Relaxed structures: Au3Ag

In Au3Ag, a fraction x of the Au atoms was replaced by Cd. Every composition used one cell of 8 atoms with 6 of these sites, and the atoms and the lattice relaxed.

Au3Ag (Cmmm), relaxed in HSE12s:
{"group": "Cmmm", "cell": {"a": 5.828, "b": 8.303, "c": 2.911}, "sites": [["Ag", "2a", 0, 0, 0], ["Au", "2b", 0, 0.5, 0], ["Au", "4f", 0.25, 0.25, 0.5]]}

CdAu5Ag2 (Immm), relaxed in PBEsol (doubtful: two programs disagree under PBEsol):
{"group": "Immm", "cell": {"a": 5.748, "b": 5.771, "c": 8.261}, "sites": [["Ag", "2a", 0, 0, 0], ["Ag", "2b", 0, 0.5, 0.5], ["Au", "2c", 0, 0, 0.5], ["Au", "8k", 0.25, 0.25, 0.25], ["Cd", "2d", 0, 0.5, 0]]}

CdAu5Ag2 (Immm), relaxed in HSE12s:
{"group": "Immm", "cell": {"a": 5.845, "b": 5.884, "c": 8.322}, "sites": [["Ag", "2a", 0, 0, 0], ["Ag", "2b", 0, 0.5, 0.5], ["Au", "2c", 0, 0, 0.5], ["Au", "8k", 0.25, 0.25, 0.25], ["Cd", "2d", 0, 0.5, 0]]}

Cd3Au3Ag2 (C2/m), relaxed in PBEsol (doubtful: two programs disagree under PBEsol):
{"group": "C2/m", "cell": {"a": 7.83, "b": 8.54, "c": 5.773, "beta": 132.55}, "sites": [["Ag", "2a", 0, 0, 0], ["Ag", "2c", 0, 0, 0.5], ["Au", "2b", 0, 0.5, 0], ["Au", "4f", 0.25, 0.25, 0.5], ["Cd", "2d", 0, 0.5, 0.5], ["Cd", "4e", 0.25, 0.25, 0]]}

Cd3Au3Ag2 (C2/m), relaxed in HSE06:
{"group": "C2/m", "cell": {"a": 8.054, "b": 8.64, "c": 5.858, "beta": 133.17}, "sites": [["Ag", "2a", 0, 0, 0], ["Ag", "2c", 0, 0, 0.5], ["Au", "2b", 0, 0.5, 0], ["Au", "4f", 0.25, 0.25, 0.5], ["Cd", "2d", 0, 0.5, 0.5], ["Cd", "4e", 0.25, 0.25, 0]]}

Cd3Au3Ag2 (C2/m), relaxed in HSE12s:
{"group": "C2/m", "cell": {"a": 8.058, "b": 8.658, "c": 5.863, "beta": 133.13}, "sites": [["Ag", "2a", 0, 0, 0], ["Ag", "2c", 0, 0, 0.5], ["Au", "2b", 0, 0.5, 0], ["Au", "4f", 0.25, 0.25, 0.5], ["Cd", "2d", 0, 0.5, 0.5], ["Cd", "4e", 0.25, 0.25, 0]]}

Cd5AuAg2 (Immm), relaxed in PBEsol (doubtful: two programs disagree under PBEsol):
{"group": "Immm", "cell": {"a": 6.089, "b": 6.095, "c": 8.013}, "sites": [["Ag", "2a", 0, 0, 0], ["Ag", "2d", 0, 0.5, 0], ["Au", "2c", 0, 0, 0.5], ["Cd", "2b", 0, 0.5, 0.5], ["Cd", "8k", 0.25, 0.25, 0.25]]}

Cd5AuAg2 (Immm), relaxed in HSE12s:
{"group": "Immm", "cell": {"a": 6.192, "b": 6.218, "c": 8.175}, "sites": [["Ag", "2a", 0, 0, 0], ["Ag", "2b", 0, 0.5, 0.5], ["Au", "2c", 0, 0, 0.5], ["Cd", "2d", 0, 0.5, 0], ["Cd", "8k", 0.25, 0.25, 0.25]]}

Cd3Ag (Cmmm), relaxed in r2SCAN (doubtful: two programs disagree under PBEsol):
{"group": "Cmmm", "cell": {"a": 5.961, "b": 8.575, "c": 3.127}, "sites": [["Ag", "2a", 0, 0, 0], ["Cd", "2b", 0, 0.5, 0], ["Cd", "4f", 0.25, 0.25, 0.5]]}

Cd3Ag (Cmmm), relaxed in PBEsol (doubtful: two programs disagree under PBEsol):
{"group": "Cmmm", "cell": {"a": 5.91, "b": 8.489, "c": 3.067}, "sites": [["Ag", "2a", 0, 0, 0], ["Cd", "2b", 0, 0.5, 0], ["Cd", "4f", 0.25, 0.25, 0.5]]}

Cd3Ag (Cmmm), relaxed in HSE12s:
{"group": "Cmmm", "cell": {"a": 6.105, "b": 8.611, "c": 3.13}, "sites": [["Ag", "2a", 0, 0, 0], ["Cd", "2b", 0, 0.5, 0], ["Cd", "4f", 0.25, 0.25, 0.5]]}
